Computed properties of VRuO4 (P21/c)

VRuO4 was built from TiRuO4 (P21/c; itself made from RuO2 by substitution) by replacing Ti by V.

Method
PBE: plane-wave DFT (VASP), gave the structure
SevenNet-l3i5: machine-learned potential, relaxed for itself
r2SCAN: meta-GGA DFT (our DFT code), at the PBE geometry

Computing times, on virtual CPUs of a shared Intel Xeon (Granite Rapids) server
Method | k-points | One run
PBE (VASP) | 7×7×7 | not given
r2SCAN (our DFT code) | 7×7×7 | 4.5 min on 2 CPUs
HSE06 (our DFT code) | 4×4×4 | 4.1 min on 2 CPUs
SevenNet-l3i5 | n/a | 1.7 s on 1 CPU
One run is the wall time to compute the 12-atom cell from scratch, at fixed geometry with those k-points, plus any analysis of its bands, orbitals and charges, which differs between methods.

The properties listed below are for a state without spin. A further run found that under PBE a magnetic state lies lower, so the missing moment comes from the set-up and isn't that functional's prediction. The density of states is a broadened average over interpolated bands, and can be 20% or more from the value at the Fermi level itself.

Structure
{"space_group": "P21/c (No. 14)", "abc_angstrom": [4.842, 4.825, 4.835], "angles": [90, 90.54, 90], "sites": [["O", "4e", 0.1457, 0.3451, 0.1577], ["O", "4e", 0.3428, 0.8521, 0.1452], ["V", "2a", 0, 0, 0], ["Ru", "2d", 0.5, 0, 0.5]]}

Properties
Property | Method and value
Formation energy (eV/atom) | PBE gives −1.522
Volume per atom (Å³) | PBE gives 9.41, SevenNet-l3i5 gives 9.73
Bulk modulus (GPa) | SevenNet-l3i5 gives 221
Density of states within 0.4 eV of E_F (states/eV per atom) | PBE gives 0.90, r2SCAN gives 0.81

It has no band gap in PBE, and the states at the Fermi level are mainly Ru d and V d.

Stability
At 0 K, SevenNet-l3i5 finds no imaginary vibration at the zone centre.